Crystal record: PbGe3S2Te2 (R-3m)

PbGe3S2Te2 was derived from SnGe3S2Te2 (R-3m; itself made from GeTe by substitution) by replacing Sn by Pb.

Method
r2SCAN: meta-GGA DFT (VASP), gave the structure
HSE06: hybrid DFT (VASP), at the r2SCAN geometry
PBEsol: plane-wave DFT (VASP), relaxed for itself
MACE-MPA-0: machine-learned potential, relaxed for itself

Computing times, on virtual CPUs of a shared Intel Xeon server
Method | k-points | One run
r2SCAN (VASP) | 11×11×11 | 4.5 min on 16 CPUs
PBEsol (VASP) | 11×11×11 | 88 s on 12 CPUs
SCAN+rVV10 (VASP) | 11×11×11 | 10 min on 4 CPUs
HSE06 (VASP) | 6×6×6 | 61 min on 16 CPUs
MACE-MPA-0 | n/a | under 1 s on 1 CPU
One run is the wall time to compute the 8-atom cell from scratch, at fixed geometry with those k-points, plus any analysis of its bands, orbitals and charges, which differs between methods.

A machine-learned potential finds that this structure, once disturbed, distorts and gains at least 22 meV per atom. Spin-orbit coupling is left out of the properties listed below, though the crystal holds Pb and Te. The formation energy's elemental references include the S8 molecule.

Structure
The crystal is trigonal (R-3m). Its primitive cell in extended XYZ format, in Å:
8
Lattice="4.1262 0 0 -2.0631 -3.5734 0 0 2.3822 -13.4455" pbc="T T T"
S 0 -2.382 -1.771
S 2.063 1.191 -11.675
Ge 0 0 -10.248
Ge 2.063 1.191 -6.723
Ge 2.063 -1.191 -3.197
Pb 0 0 0
Te 2.063 -1.191 -8.489
Te 0 0 -4.956

Pb has 6 S at 2.97 Å.

Stability
At 0 K, MACE-MPA-0 finds it unstable, with imaginary vibration at the zone centre (down to 68i cm⁻¹).

Properties
Property | Method and value
Band gap (eV) | r2SCAN gives 0.52, HSE06 gives 0.70, PBEsol gives 0.24
Formation energy (eV/atom) | r2SCAN gives −0.177, PBEsol gives −0.226, MACE-MPA-0 gives −0.210
Volume per atom (Å³) | r2SCAN gives 24.78, PBEsol gives 23.94, MACE-MPA-0 gives 25.37
Bulk modulus (GPa) | MACE-MPA-0 gives 51